Crystal record: AlNbO4 (Pmma)

This crystal was derived from YNbO4 (Pmc21; itself made from ZrO2 by substitution) by replacing Y by Al.

Method
PBE: plane-wave DFT (VASP), gave the structure
MACE-MPA-0: machine-learned potential, relaxed for itself

Computing times, on virtual CPUs of a shared server
Method | k-points | One run
PBE (VASP) | 8×5×4 | 3.6 min on 1 CPU
MACE-MPA-0 | n/a | under 1 s on 1 CPU
One run is the wall time to compute the 12-atom cell from scratch, at fixed geometry with those k-points, plus any analysis of its bands, orbitals and charges, which differs between methods.

An atom moved by 1.4 Å as the cell relaxed, so its bonds may not be those that it was built with. The cell's proportions changed by 40% as it relaxed. In PBE, the conduction edge lies off the points of symmetry and was only roughly located, which at times puts the electron mass 10% or more off.

Structure
data_AlNbO4
_symmetry_space_group_name_H-M 'Pmma'
_symmetry_Int_Tables_number 51
_cell_length_a 7.383
_cell_length_b 3.074
_cell_length_c 7.079
_cell_angle_alpha 90
_cell_angle_beta 90
_cell_angle_gamma 90
loop_
_atom_site_label
_atom_site_fract_x
_atom_site_fract_y
_atom_site_fract_z
O1 0.25 0 0.0487
O2 0.0045 0.5 0.1786
O3 0.25 0 0.4326
Al1 0 0 0
Nb1 0.25 0.5 0.2726

Nb has 6 O at 1.91 to 2.21 Å; Al has 6 O at 1.88 to 1.99 Å.

Stability
At 0 K, MACE-MPA-0 finds no imaginary vibration in a supercell of 48 atoms.

Properties
Property | PBE | MACE-MPA-0
Band gap (eV) | 3.29 | n/a
Formation energy (eV/atom) | −2.736 | −2.789
Volume per atom (Å³) | 13.39 | 13.58
Bulk modulus (GPa) | n/a | 47
Harmonic-mean electron mass (m_e) | 3.303 | n/a

In PBE the gap is indirect; the valence edge is mainly O p; the conduction edge is mainly Nb d and O p.

Experiment
A sample of this composition has been made, with a cell that fits C2/m (Powder Diffraction, 1991).